Relaxed structures: TiPd3

In TiPd3, one Ti atom in 8 was replaced by Zr or Hf. All runs used one cell of 32 atoms, in which the atoms and the lattice relaxed.

Zr substituting for Ti in TiPd3 (Pm-3m), 1 in 8, relaxed in PBEsol (Quantum ESPRESSO):
{"group": "Pm-3m", "cell": {"a": 7.764}, "sites": [["Pd", "12i", 0, 0.253, 0.253], ["Pd", "12j", 0.2507, 0.2507, 0.5], ["Ti", "1b", 0.5, 0.5, 0.5], ["Ti", "3c", 0, 0.5, 0.5], ["Ti", "3d", 0, 0, 0.5], ["Zr", "1a", 0, 0, 0]]}

Hf substituting for Ti in TiPd3 (Pm-3m), 1 in 8, relaxed in PBEsol (Quantum ESPRESSO):
{"group": "Pm-3m", "cell": {"a": 7.76}, "sites": [["Hf", "1a", 0, 0, 0], ["Pd", "12i", 0, 0.2525, 0.2525], ["Pd", "12j", 0.2506, 0.2506, 0.5], ["Ti", "1b", 0.5, 0.5, 0.5], ["Ti", "3c", 0, 0.5, 0.5], ["Ti", "3d", 0, 0, 0.5]]}
